Relaxed structures: SnSi5

Biaxial strain was applied to SnSi5 in the (001) plane. Positive strain is tensile. The atoms and the rest of the lattice relaxed, so that the only stress is the imposed one.

SnSi5 (I-4m2), relaxed in LDA (VASP):
{"group": "I-4m2", "cell": {"a": 3.952, "c": 16.836}, "sites": [["Si", "2b", 0, 0, 0.5], ["Si", "4e", 0, 0, 0.1553], ["Si", "4f", 0, 0.5, 0.5782], ["Sn", "2c", 0, 0.5, 0.25]]}

SnSi5 (I-4m2), relaxed in LAK (VASP):
{"group": "I-4m2", "cell": {"a": 3.997, "c": 17.104}, "sites": [["Si", "2b", 0, 0, 0.5], ["Si", "4e", 0, 0, 0.1548], ["Si", "4f", 0, 0.5, 0.5781], ["Sn", "2c", 0, 0.5, 0.25]]}

SnSi5 (I-4m2), -3% biaxial strain in the (001) plane, relaxed in r2SCAN (VASP):
{"group": "I-4m2", "cell": {"a": 3.851, "c": 17.323}, "sites": [["Si", "2b", 0, 0, 0.5], ["Si", "4e", 0, 0, 0.1556], ["Si", "4f", 0, 0.5, 0.5785], ["Sn", "2c", 0, 0.5, 0.25]]}

SnSi5 (I-4m2), -3% biaxial strain in the (001) plane, relaxed in PBEsol (GPAW):
{"group": "I-4m2", "cell": {"a": 3.849, "c": 17.311}, "sites": [["Si", "2b", 0, 0, 0.5], ["Si", "4e", 0, 0, 0.1558], ["Si", "4f", 0, 0.5, 0.5785], ["Sn", "2c", 0, 0.5, 0.25]]}

SnSi5 (I-4m2), -3% biaxial strain in the (001) plane, relaxed in LDA (VASP):
{"group": "I-4m2", "cell": {"a": 3.833, "c": 17.255}, "sites": [["Si", "2b", 0, 0, 0.5], ["Si", "4e", 0, 0, 0.1553], ["Si", "4f", 0, 0.5, 0.5783], ["Sn", "2c", 0, 0.5, 0.25]]}

SnSi5 (I-4m2), -3% biaxial strain in the (001) plane, relaxed in LAK (VASP):
{"group": "I-4m2", "cell": {"a": 3.877, "c": 17.457}, "sites": [["Si", "2b", 0, 0, 0.5], ["Si", "4e", 0, 0, 0.1547], ["Si", "4f", 0, 0.5, 0.5781], ["Sn", "2c", 0, 0.5, 0.25]]}

SnSi5 (I-4m2), -1.5% biaxial strain in the (001) plane, relaxed in r2SCAN (VASP):
{"group": "I-4m2", "cell": {"a": 3.911, "c": 17.132}, "sites": [["Si", "2b", 0, 0, 0.5], ["Si", "4e", 0, 0, 0.1556], ["Si", "4f", 0, 0.5, 0.5785], ["Sn", "2c", 0, 0.5, 0.25]]}

SnSi5 (I-4m2), -1.5% biaxial strain in the (001) plane, relaxed in PBEsol (GPAW):
{"group": "I-4m2", "cell": {"a": 3.909, "c": 17.105}, "sites": [["Si", "2b", 0, 0, 0.5], ["Si", "4e", 0, 0, 0.1557], ["Si", "4f", 0, 0.5, 0.5785], ["Sn", "2c", 0, 0.5, 0.25]]}

SnSi5 (I-4m2), -1.5% biaxial strain in the (001) plane, relaxed in LDA (VASP):
{"group": "I-4m2", "cell": {"a": 3.893, "c": 17.047}, "sites": [["Si", "2b", 0, 0, 0.5], ["Si", "4e", 0, 0, 0.1553], ["Si", "4f", 0, 0.5, 0.5783], ["Sn", "2c", 0, 0.5, 0.25]]}

SnSi5 (I-4m2), -1.5% biaxial strain in the (001) plane, relaxed in LAK (VASP):
{"group": "I-4m2", "cell": {"a": 3.937, "c": 17.279}, "sites": [["Si", "2b", 0, 0, 0.5], ["Si", "4e", 0, 0, 0.1548], ["Si", "4f", 0, 0.5, 0.5781], ["Sn", "2c", 0, 0.5, 0.25]]}

SnSi5 (I-4m2), +1.5% biaxial strain in the (001) plane, relaxed in r2SCAN (VASP):
{"group": "I-4m2", "cell": {"a": 4.03, "c": 16.745}, "sites": [["Si", "2b", 0, 0, 0.5], ["Si", "4e", 0, 0, 0.1557], ["Si", "4f", 0, 0.5, 0.5783], ["Sn", "2c", 0, 0.5, 0.25]]}

SnSi5 (I-4m2), +1.5% biaxial strain in the (001) plane, relaxed in PBEsol (GPAW):
{"group": "I-4m2", "cell": {"a": 4.028, "c": 16.681}, "sites": [["Si", "2b", 0, 0, 0.5], ["Si", "4e", 0, 0, 0.1557], ["Si", "4f", 0, 0.5, 0.5783], ["Sn", "2c", 0, 0.5, 0.25]]}

SnSi5 (I-4m2), +1.5% biaxial strain in the (001) plane, relaxed in LDA (VASP):
{"group": "I-4m2", "cell": {"a": 4.011, "c": 16.62}, "sites": [["Si", "2b", 0, 0, 0.5], ["Si", "4e", 0, 0, 0.1552], ["Si", "4f", 0, 0.5, 0.5781], ["Sn", "2c", 0, 0.5, 0.25]]}

SnSi5 (I-4m2), +1.5% biaxial strain in the (001) plane, relaxed in LAK (VASP):
{"group": "I-4m2", "cell": {"a": 4.057, "c": 16.927}, "sites": [["Si", "2b", 0, 0, 0.5], ["Si", "4e", 0, 0, 0.1549], ["Si", "4f", 0, 0.5, 0.578], ["Sn", "2c", 0, 0.5, 0.25]]}

SnSi5 (I-4m2), +3% biaxial strain in the (001) plane, relaxed in r2SCAN (VASP):
{"group": "I-4m2", "cell": {"a": 4.09, "c": 16.549}, "sites": [["Si", "2b", 0, 0, 0.5], ["Si", "4e", 0, 0, 0.1557], ["Si", "4f", 0, 0.5, 0.5783], ["Sn", "2c", 0, 0.5, 0.25]]}

SnSi5 (I-4m2), +3% biaxial strain in the (001) plane, relaxed in PBEsol (GPAW):
{"group": "I-4m2", "cell": {"a": 4.087, "c": 16.444}, "sites": [["Si", "2b", 0, 0, 0.5], ["Si", "4e", 0, 0, 0.1556], ["Si", "4f", 0, 0.5, 0.5782], ["Sn", "2c", 0, 0.5, 0.25]]}

SnSi5 (I-4m2), +3% biaxial strain in the (001) plane, relaxed in LDA (VASP):
{"group": "I-4m2", "cell": {"a": 4.07, "c": 16.381}, "sites": [["Si", "2b", 0, 0, 0.5], ["Si", "4e", 0, 0, 0.1551], ["Si", "4f", 0, 0.5, 0.578], ["Sn", "2c", 0, 0.5, 0.25]]}

SnSi5 (I-4m2), +3% biaxial strain in the (001) plane, relaxed in LAK (VASP):
{"group": "I-4m2", "cell": {"a": 4.117, "c": 16.75}, "sites": [["Si", "2b", 0, 0, 0.5], ["Si", "4e", 0, 0, 0.155], ["Si", "4f", 0, 0.5, 0.578], ["Sn", "2c", 0, 0.5, 0.25]]}

SnSi5 (I-4m2), +3% biaxial strain in the (001) plane, other dimensions held, relaxed in r2SCAN (VASP):
{"group": "I-4m2", "cell": {"a": 4.09, "c": 16.939}, "sites": [["Si", "2b", 0, 0, 0.5], ["Si", "4e", 0, 0, 0.1559], ["Si", "4f", 0, 0.5, 0.5784], ["Sn", "2c", 0, 0.5, 0.25]]}

SnSi5 (I-4m2), +3% biaxial strain in the (001) plane, other dimensions held, relaxed in PBEsol (GPAW):
{"group": "I-4m2", "cell": {"a": 4.087, "c": 16.895}, "sites": [["Si", "2b", 0, 0, 0.5], ["Si", "4e", 0, 0, 0.1559], ["Si", "4f", 0, 0.5, 0.5784], ["Sn", "2c", 0, 0.5, 0.25]]}

SnSi5 (I-4m2), +3% biaxial strain in the (001) plane, other dimensions held, relaxed in LDA (VASP):
{"group": "I-4m2", "cell": {"a": 4.07, "c": 16.836}, "sites": [["Si", "2b", 0, 0, 0.5], ["Si", "4e", 0, 0, 0.1555], ["Si", "4f", 0, 0.5, 0.5782], ["Sn", "2c", 0, 0.5, 0.25]]}

SnSi5 (I-4m2), +3% biaxial strain in the (001) plane, other dimensions held, relaxed in LAK (VASP):
{"group": "I-4m2", "cell": {"a": 4.117, "c": 17.103}, "sites": [["Si", "2b", 0, 0, 0.5], ["Si", "4e", 0, 0, 0.1552], ["Si", "4f", 0, 0.5, 0.5781], ["Sn", "2c", 0, 0.5, 0.25]]}
